Relaxed structures: SrMgAlSn2

One point defect at a time was put into SrMgAlSn2: Sn interstitial; N interstitial. The perfect cell has 45 atoms. Its lattice was held, and the atoms relaxed.

A neutral Sn interstitial in SrMgAlSn2 (I-4m2), 45-atom cell, relaxed in r2SCAN:
{"group": "Imm2", "cell": {"a": 13.604, "b": 13.604, "c": 13.188}, "sites": [["Al", "2a", 0, 0, 0.3981], ["Al", "4c", 0.169, 0.5, 0.9083], ["Al", "4d", 0, 0.3244, 0.4782], ["Al", "8e", 0.1691, 0.1594, 0.9177], ["Mg", "2a", 0, 0, 0.9063], ["Mg", "4c", 0.1528, 0.5, 0.4113], ["Mg", "4d", 0, 0.3284, 0.9091], ["Mg", "8e", 0.1548, 0.1792, 0.4166], ["Sn", "2b", 0, 0.5, 0.035], ["Sn", "4c", 0.1603, 0, 0.5312], ["Sn", "4c", 0.1755, 0, 0.7833], ["Sn", "4d", 0, 0.1634, 0.0427], ["Sn", "4d", 0, 0.1747, 0.2691], ["Sn", "4d", 0, 0.3931, 0.2924], ["Sn", "8e", 0.1729, 0.3256, 0.7889], ["Sn", "8e", 0.1751, 0.3428, 0.5656], ["Sr", "2b", 0, 0.5, 0.6869], ["Sr", "4c", 0.1618, 0, 0.1795], ["Sr", "4d", 0, 0.1594, 0.6685], ["Sr", "8e", 0.1733, 0.3358, 0.1382]]}

A neutral Sn interstitial in SrMgAlSn2 (I-4m2), 45-atom cell, relaxed in PBEsol:
{"group": "Imm2", "cell": {"a": 13.514, "b": 13.514, "c": 13.029}, "sites": [["Al", "2a", 0, 0, 0.3947], ["Al", "4c", 0.1683, 0.5, 0.9152], ["Al", "4d", 0, 0.3362, 0.4818], ["Al", "8e", 0.1709, 0.1571, 0.9158], ["Mg", "2a", 0, 0, 0.898], ["Mg", "4c", 0.1523, 0.5, 0.4071], ["Mg", "4d", 0, 0.3316, 0.9119], ["Mg", "8e", 0.1491, 0.1834, 0.4191], ["Sn", "2b", 0, 0.5, 0.0485], ["Sn", "4c", 0.1562, 0, 0.5343], ["Sn", "4c", 0.1759, 0, 0.774], ["Sn", "4d", 0, 0.1607, 0.04], ["Sn", "4d", 0, 0.174, 0.2623], ["Sn", "4d", 0, 0.3911, 0.287], ["Sn", "8e", 0.1752, 0.3269, 0.7925], ["Sn", "8e", 0.1772, 0.3471, 0.5682], ["Sr", "2b", 0, 0.5, 0.6911], ["Sr", "4c", 0.1616, 0, 0.1816], ["Sr", "4d", 0, 0.1659, 0.6694], ["Sr", "8e", 0.1752, 0.3333, 0.1344]]}

A neutral N interstitial in SrMgAlSn2 (I-4m2), 45-atom cell, relaxed in r2SCAN:
46
Lattice="-6.8018 6.8018 -6.5941 -6.8018 -6.8018 6.5941 6.8018 6.8018 6.5941" pbc="T T T"
Mg -4.787 6.96 -3.231
Al -6.808 4.535 -3.089
Sn -11.306 2.277 -1.803
Sn -2.303 6.817 -1.716
Sn -2.286 2.277 -1.627
Sn -6.844 2.277 -1.409
Sn -6.893 6.66 -1.225
Sr -4.501 9.079 -0.089
Sr -4.366 0.026 0.057
Sr -4.366 4.528 0.057
Sr -9.166 0.052 0.168
Sn -6.613 2.277 1.456
Sn -2.099 6.805 1.51
Sn -2.099 11.352 1.51
Sn -6.788 6.777 1.616
Sn -1.622 2.277 1.714
Al -4.226 2.277 3.057
Al -9.167 -2.255 3.239
Al -4.415 -2.202 3.177
Mg -6.805 0.114 3.237
Mg -6.805 4.44 3.237
Al -4.415 6.756 3.177
Mg -2.167 9.079 3.218
Mg -2.113 -0.009 3.318
Al -9.802 2.277 3.341
Mg -2.113 4.563 3.318
Mg 2.178 9.079 3.313
Mg 2.015 4.396 3.363
Al -0.006 6.821 3.505
N 1.925 2.277 3.749
Al 0.088 2.277 3.976
Sn -4.484 0.077 4.897
Sn -4.484 4.477 4.897
Sn 4.499 4.539 4.879
Sn -0.091 4.696 5.369
Sr -6.79 -2.177 6.321
Sr -6.79 6.731 6.321
Sr -6.787 2.277 6.465
Sr -2.351 2.277 6.719
Sr -2.364 -2.3 6.762
Sn -4.769 -4.525 7.708
Sn -4.687 -0.054 8.22
Sn -4.687 4.608 8.22
Sn 0.013 4.579 8.21
Al -2.365 0.007 9.833
Mg -0.054 2.277 9.822

A neutral N interstitial in SrMgAlSn2 (I-4m2), 45-atom cell, relaxed in PBEsol:
46
Lattice="-6.7568 6.7568 -6.5146 -6.7568 -6.7568 6.5146 6.7568 6.7568 6.5146" pbc="T T T"
Al -6.76 4.486 -3.176
Mg -4.744 6.892 -3.218
Sn -11.196 2.262 -1.744
Sn -2.304 6.758 -1.62
Sn -2.275 2.262 -1.49
Sn -6.781 2.262 -1.415
Sn -6.863 6.569 -1.262
Sr -4.407 0.042 0.068
Sr -4.407 4.482 0.068
Sr -9.08 0.083 0.155
Sn -2.141 6.758 1.409
Sn -2.141 11.279 1.409
Sn -6.67 2.262 1.497
Sn -1.704 2.262 1.591
Sn -6.744 6.724 1.598
Al -4.272 2.262 3.067
Mg -2.138 9.019 3.14
Al -9.073 -2.253 3.24
Al -4.393 -2.186 3.17
Mg -2.118 -0.011 3.227
Mg -2.118 4.535 3.227
Al -4.393 6.71 3.17
Mg -6.743 0.097 3.278
Al -9.67 2.262 3.308
Mg -6.743 4.426 3.278
Mg 2.013 4.389 3.296
Al -0.003 6.795 3.339
Mg 2.201 9.019 3.256
N 1.946 2.262 3.744
Al 0.083 2.262 3.876
Sn -4.416 0.063 4.939
Sn -4.416 4.461 4.939
Sn 4.453 4.522 4.894
Sn -0.106 4.712 5.253
Sr -6.734 -2.158 6.254
Sr -6.734 6.682 6.254
Sr -6.736 2.262 6.41
Sr 2.232 2.262 6.418
Sr -2.253 2.262 6.612
Sr -2.323 -2.316 6.67
Sn -4.771 -4.495 7.663
Sn -4.571 -0.037 8.037
Sn -4.571 4.561 8.037
Sn 0.013 4.556 8.113
Al -2.317 0.02 9.754
Mg -0.059 2.262 9.754
